Relaxed structures: Ti10PdPt

In Ti10PdPt, every Ti atom was replaced by Zr, Nb or Hf. Each began in the structure of Ti10PdPt, and the atoms and the lattice relaxed within its symmetry.

Ti10PdPt (C2/m), relaxed in r2SCAN (our DFT code):
{"group": "C2/m", "cell": {"a": 8.793, "b": 6.495, "c": 7.243, "beta": 107.57}, "sites": [["Pd", "2b", 0, 0.5, 0], ["Pt", "2a", 0, 0, 0], ["Ti", "4e", 0.25, 0.25, 0], ["Ti", "4i", 0.1618, 0.5, 0.6439], ["Ti", "4i", 0.1621, 0, 0.6455], ["Ti", "8j", 0.0782, 0.2481, 0.315]]}

Ti10PdPt (C2/m), relaxed in r2SCAN+SOC (our DFT code):
{"group": "C2/m", "cell": {"a": 8.771, "b": 6.511, "c": 7.237, "beta": 107.63}, "sites": [["Pd", "2b", 0, 0.5, 0], ["Pt", "2a", 0, 0, 0], ["Ti", "4e", 0.25, 0.25, 0], ["Ti", "4i", 0.161, 0, 0.6455], ["Ti", "4i", 0.1613, 0.5, 0.6437], ["Ti", "8j", 0.0786, 0.2487, 0.3145]]}

Ti10PdPt (C2/m), relaxed in TM (VASP):
{"group": "C2/m", "cell": {"a": 8.817, "b": 6.449, "c": 7.213, "beta": 107.67}, "sites": [["Pd", "2b", 0, 0.5, 0], ["Pt", "2a", 0, 0, 0], ["Ti", "4e", 0.25, 0.25, 0], ["Ti", "4i", 0.1621, 0, 0.648], ["Ti", "4i", 0.1628, 0.5, 0.6468], ["Ti", "8j", 0.0784, 0.249, 0.3153]]}

Ti10PdPt (C2/m), relaxed in HSE06 (our DFT code):
{"group": "C2/m", "cell": {"a": 8.708, "b": 6.525, "c": 7.257, "beta": 107.5}, "sites": [["Pd", "2b", 0, 0.5, 0], ["Pt", "2a", 0, 0, 0], ["Ti", "4e", 0.25, 0.25, 0], ["Ti", "4i", 0.158, 0.5, 0.6387], ["Ti", "4i", 0.162, 0, 0.6412], ["Ti", "8j", 0.0789, 0.2444, 0.3165]]}

Ti10PdPt (C2/m), relaxed in vdW-DF2 (SIESTA):
{"group": "C2/m", "cell": {"a": 8.89, "b": 6.778, "c": 7.307, "beta": 107.71}, "sites": [["Pd", "2b", 0, 0.5, 0], ["Pt", "2a", 0, 0, 0], ["Ti", "4e", 0.25, 0.25, 0], ["Ti", "4i", 0.1605, 0.5, 0.6436], ["Ti", "4i", 0.1615, 0, 0.645], ["Ti", "8j", 0.0801, 0.2484, 0.3202]]}

Zr10PdPt (C2/m), relaxed in PBEsol (our DFT code):
{"group": "C2/m", "cell": {"a": 9.456, "b": 7.159, "c": 7.643, "beta": 108.0}, "sites": [["Pd", "2b", 0, 0.5, 0], ["Pt", "2a", 0, 0, 0], ["Zr", "4e", 0.25, 0.25, 0], ["Zr", "4i", 0.1616, 0, 0.6493], ["Zr", "4i", 0.1624, 0.5, 0.6483], ["Zr", "8j", 0.0758, 0.2495, 0.3027]]}

Zr10PdPt (C2/m), relaxed in r2SCAN+SOC (our DFT code):
{"group": "C2/m", "cell": {"a": 9.646, "b": 7.098, "c": 7.857, "beta": 107.86}, "sites": [["Pd", "2b", 0, 0.5, 0], ["Pt", "2a", 0, 0, 0], ["Zr", "4e", 0.25, 0.25, 0], ["Zr", "4i", 0.161, 0, 0.6458], ["Zr", "4i", 0.1614, 0.5, 0.6443], ["Zr", "8j", 0.0747, 0.2489, 0.2988]]}

Zr10PdPt (C2/m), relaxed in HSE06 (our DFT code):
{"group": "C2/m", "cell": {"a": 9.676, "b": 6.999, "c": 7.96, "beta": 107.71}, "sites": [["Pd", "2b", 0, 0.5, 0], ["Pt", "2a", 0, 0, 0], ["Zr", "4e", 0.25, 0.25, 0], ["Zr", "4i", 0.1595, 0.5, 0.6389], ["Zr", "4i", 0.1605, 0, 0.642], ["Zr", "8j", 0.074, 0.2469, 0.2962]]}

Nb10PdPt (C2/m), relaxed in PBEsol (our DFT code):
{"group": "C2/m", "cell": {"a": 9.167, "b": 6.623, "c": 7.093, "beta": 108.82}, "sites": [["Nb", "4e", 0.25, 0.25, 0], ["Nb", "4i", 0.1686, 0, 0.6745], ["Nb", "4i", 0.1686, 0.5, 0.6744], ["Nb", "8j", 0.0842, 0.2498, 0.3362], ["Pd", "2b", 0, 0.5, 0], ["Pt", "2a", 0, 0, 0]]}

Nb10PdPt (C2/m), relaxed in r2SCAN+SOC (our DFT code):
{"group": "C2/m", "cell": {"a": 9.248, "b": 6.677, "c": 7.15, "beta": 108.83}, "sites": [["Nb", "4e", 0.25, 0.25, 0], ["Nb", "4i", 0.1685, 0, 0.6745], ["Nb", "4i", 0.1687, 0.5, 0.6743], ["Nb", "8j", 0.0841, 0.2496, 0.3358], ["Pd", "2b", 0, 0.5, 0], ["Pt", "2a", 0, 0, 0]]}

Nb10PdPt (C2/m), relaxed in HSE06 (our DFT code):
{"group": "C2/m", "cell": {"a": 9.238, "b": 6.64, "c": 7.119, "beta": 108.88}, "sites": [["Nb", "4e", 0.25, 0.25, 0], ["Nb", "4i", 0.1686, 0, 0.6748], ["Nb", "4i", 0.1689, 0.5, 0.6747], ["Nb", "8j", 0.0844, 0.2497, 0.3369], ["Pd", "2b", 0, 0.5, 0], ["Pt", "2a", 0, 0, 0]]}

Hf10PdPt (C2/m), relaxed in PBEsol (our DFT code):
{"group": "C2/m", "cell": {"a": 9.465, "b": 6.867, "c": 7.746, "beta": 107.75}, "sites": [["Hf", "4e", 0.25, 0.25, 0], ["Hf", "4i", 0.1602, 0, 0.6415], ["Hf", "4i", 0.1604, 0.5, 0.6409], ["Hf", "8j", 0.0754, 0.2497, 0.3015], ["Pd", "2b", 0, 0.5, 0], ["Pt", "2a", 0, 0, 0]]}

Hf10PdPt (C2/m), relaxed in r2SCAN+SOC (our DFT code):
{"group": "C2/m", "cell": {"a": 9.753, "b": 6.715, "c": 7.949, "beta": 107.85}, "sites": [["Hf", "4e", 0.25, 0.25, 0], ["Hf", "4i", 0.159, 0.5, 0.6367], ["Hf", "4i", 0.1593, 0, 0.6377], ["Hf", "8j", 0.074, 0.2487, 0.2955], ["Pd", "2b", 0, 0.5, 0], ["Pt", "2a", 0, 0, 0]]}

Hf10PdPt (C2/m), relaxed in TM (VASP):
{"group": "C2/m", "cell": {"a": 9.734, "b": 6.645, "c": 7.888, "beta": 107.94}, "sites": [["Hf", "4e", 0.25, 0.25, 0], ["Hf", "4i", 0.1599, 0.5, 0.64], ["Hf", "4i", 0.1601, 0, 0.6411], ["Hf", "8j", 0.0746, 0.2488, 0.2978], ["Pd", "2b", 0, 0.5, 0], ["Pt", "2a", 0, 0, 0]]}

Hf10PdPt (C2/m), relaxed in HSE06 (our DFT code):
{"group": "C2/m", "cell": {"a": 9.799, "b": 6.757, "c": 8.03, "beta": 107.79}, "sites": [["Hf", "4e", 0.25, 0.25, 0], ["Hf", "4i", 0.1578, 0.5, 0.6325], ["Hf", "4i", 0.1584, 0, 0.6336], ["Hf", "8j", 0.0728, 0.2479, 0.2909], ["Pd", "2b", 0, 0.5, 0], ["Pt", "2a", 0, 0, 0]]}

Hf10PdPt (C2/m), relaxed in vdW-DF2 (SIESTA):
{"group": "C2/m", "cell": {"a": 9.937, "b": 6.854, "c": 8.075, "beta": 107.96}, "sites": [["Hf", "4e", 0.25, 0.25, 0], ["Hf", "4i", 0.1596, 0.5, 0.6391], ["Hf", "4i", 0.1597, 0, 0.6395], ["Hf", "8j", 0.0753, 0.2495, 0.3008], ["Pd", "2b", 0, 0.5, 0], ["Pt", "2a", 0, 0, 0]]}

Hf10PdPt (C2/m), held on the lattice of Ti10PdPt, relaxed in r2SCAN (our DFT code):
{"group": "C2/m", "cell": {"a": 8.794, "b": 6.494, "c": 7.243, "beta": 107.56}, "sites": [["Hf", "4e", 0.25, 0.25, 0], ["Hf", "4i", 0.1609, 0, 0.6489], ["Hf", "4i", 0.1643, 0.5, 0.6491], ["Hf", "8j", 0.0777, 0.2529, 0.3122], ["Pd", "2b", 0, 0.5, 0], ["Pt", "2a", 0, 0, 0]]}

Hf10PdPt (C2/m), held on the lattice of Ti10PdPt, relaxed in PBEsol (our DFT code):
{"group": "C2/m", "cell": {"a": 8.703, "b": 6.461, "c": 7.14, "beta": 107.72}, "sites": [["Hf", "4e", 0.25, 0.25, 0], ["Hf", "4i", 0.1617, 0, 0.6516], ["Hf", "4i", 0.1645, 0.5, 0.6523], ["Hf", "8j", 0.0786, 0.2525, 0.3149], ["Pd", "2b", 0, 0.5, 0], ["Pt", "2a", 0, 0, 0]]}

Hf10PdPt (C2/m), held on the lattice of Ti10PdPt, relaxed in r2SCAN+SOC (our DFT code):
{"group": "C2/m", "cell": {"a": 8.772, "b": 6.511, "c": 7.237, "beta": 107.63}, "sites": [["Hf", "4e", 0.25, 0.25, 0], ["Hf", "4i", 0.1604, 0, 0.6487], ["Hf", "4i", 0.1641, 0.5, 0.6487], ["Hf", "8j", 0.0779, 0.253, 0.3121], ["Pd", "2b", 0, 0.5, 0], ["Pt", "2a", 0, 0, 0]]}

Hf10PdPt (C2/m), held on the lattice of Ti10PdPt, relaxed in HSE06 (our DFT code):
{"group": "C2/m", "cell": {"a": 8.707, "b": 6.524, "c": 7.259, "beta": 107.52}, "sites": [["Hf", "4e", 0.25, 0.25, 0], ["Hf", "4i", 0.1588, 0, 0.6458], ["Hf", "4i", 0.1638, 0.5, 0.6461], ["Hf", "8j", 0.0776, 0.254, 0.3101], ["Pd", "2b", 0, 0.5, 0], ["Pt", "2a", 0, 0, 0]]}
